Relaxed structures: VIr3

Films of VIr3 with (111) faces were cut to different thicknesses. Each has the bulk's composition, and bare surfaces. The in-plane lattice was held at the bulk's, and all atoms relaxed.

The (111) surface of VIr3 (Pm-3m), 4.4 Å film, relaxed in PBEsol:
8
Lattice="5.3659 0 0 -2.6829 4.647 0 0 0 15.1905" pbc="T T F"
V 2.683 1.549 6.632
Ir 0 1.601 6.567
Ir -1.297 3.847 6.567
Ir 1.297 3.847 6.567
Ir 1.386 0.8 8.623
Ir 3.98 0.8 8.623
Ir 2.683 3.046 8.623
V 0 3.098 8.558

The (111) surface of VIr3 (Pm-3m), 4.4 Å film, relaxed in r2SCAN:
8
Lattice="5.3875 0 0 -2.6938 4.6658 0 0 0 15.1905" pbc="T T F"
Ir 0 1.61 6.565
V 2.694 1.555 6.638
Ir -1.299 3.861 6.565
Ir 1.299 3.861 6.565
Ir 1.394 0.805 8.626
Ir 3.993 0.805 8.626
V 0 3.111 8.553
Ir 2.694 3.056 8.626

The (111) surface of VIr3 (Pm-3m), 6.6 Å film, relaxed in PBEsol:
12
Lattice="5.3659 0 0 -2.6829 4.647 0 0 0 17.3811" pbc="T T F"
V 2.683 1.549 6.595
Ir 0 1.584 6.567
Ir -1.311 3.855 6.567
Ir 1.311 3.855 6.567
Ir 1.341 0.774 8.691
Ir 4.024 0.774 8.691
V 0 3.098 8.691
Ir 2.683 3.098 8.691
V 0 0 10.786
Ir -1.311 2.341 10.814
Ir 1.311 2.341 10.814
Ir 0 4.612 10.814

The (111) surface of VIr3 (Pm-3m), 6.6 Å film, relaxed in r2SCAN:
12
Lattice="5.3875 0 0 -2.6938 4.6658 0 0 0 17.3811" pbc="T T F"
Ir 0 1.593 6.561
V 2.694 1.555 6.594
Ir -1.314 3.869 6.561
Ir 1.314 3.869 6.561
Ir 1.347 0.778 8.691
Ir 4.041 0.778 8.691
V 0 3.111 8.691
Ir 2.694 3.111 8.691
V 0 0 10.787
Ir -1.314 2.352 10.821
Ir 1.314 2.352 10.821
Ir 0 4.628 10.821

The (111) surface of VIr3 (Pm-3m), 8.8 Å film, relaxed in PBEsol:
16
Lattice="5.3659 0 0 -2.6829 4.647 0 0 0 19.5716" pbc="T T F"
Ir 0 1.581 6.545
Ir -1.314 3.856 6.545
Ir 1.314 3.856 6.545
V 2.683 1.549 6.638
V 0 3.098 8.548
Ir 1.345 0.777 8.699
Ir 4.02 0.777 8.699
Ir 2.683 3.093 8.699
Ir 2.683 0.005 10.873
Ir 1.345 2.321 10.873
Ir 4.02 2.321 10.873
V 0 0 11.023
V 2.683 1.549 12.934
Ir 0 1.517 13.027
Ir -1.369 3.889 13.027
Ir 1.369 3.889 13.027

The (111) surface of VIr3 (Pm-3m), 8.8 Å film, relaxed in r2SCAN:
16
Lattice="5.3875 0 0 -2.6938 4.6658 0 0 0 19.5716" pbc="T T F"
Ir 0 1.589 6.531
Ir -1.318 3.871 6.531
Ir 1.318 3.871 6.531
V 2.694 1.555 6.636
V 0 3.111 8.53
Ir 1.352 0.78 8.693
Ir 4.036 0.78 8.693
Ir 2.694 3.105 8.693
Ir 2.694 0.005 10.878
Ir 1.352 2.33 10.878
Ir 4.036 2.33 10.878
V 0 0 11.041
V 2.694 1.555 12.936
Ir 0 1.522 13.041
Ir -1.376 3.905 13.041
Ir 1.376 3.905 13.041

The (111) surface of VIr3 (Pm-3m), 11.0 Å film, relaxed in PBEsol:
20
Lattice="5.3659 0 0 -2.6829 4.647 0 0 0 21.7622" pbc="T T F"
V 2.683 1.549 6.615
Ir 0 1.59 6.555
Ir -1.306 3.852 6.555
Ir 1.306 3.852 6.555
V 0 3.098 8.607
Ir 1.345 0.776 8.693
Ir 4.021 0.776 8.693
Ir 2.683 3.094 8.693
V 0 0 10.881
Ir 2.683 0 10.881
Ir -1.341 2.323 10.881
Ir 1.341 2.323 10.881
Ir 0 1.553 13.069
Ir -1.338 3.871 13.069
Ir 1.338 3.871 13.069
V 2.683 1.549 13.155
V 0 3.098 15.147
Ir 1.377 0.795 15.207
Ir 3.989 0.795 15.207
Ir 2.683 3.057 15.207

The (111) surface of VIr3 (Pm-3m), 11.0 Å film, relaxed in r2SCAN:
20
Lattice="5.3875 0 0 -2.6938 4.6658 0 0 0 21.7622" pbc="T T F"
Ir 0 1.599 6.539
Ir -1.309 3.866 6.539
Ir 1.309 3.866 6.539
V 2.694 1.555 6.604
V 0 3.111 8.592
Ir 1.35 0.78 8.683
Ir 4.037 0.78 8.683
Ir 2.694 3.107 8.683
V 0 0 10.881
Ir 2.694 0 10.881
Ir -1.347 2.333 10.881
Ir 1.347 2.333 10.881
Ir 0 1.559 13.079
Ir -1.344 3.886 13.079
Ir 1.344 3.886 13.079
V 2.694 1.555 13.17
Ir 1.385 0.799 15.223
Ir 4.003 0.799 15.223
V 0 3.111 15.159
Ir 2.694 3.067 15.223
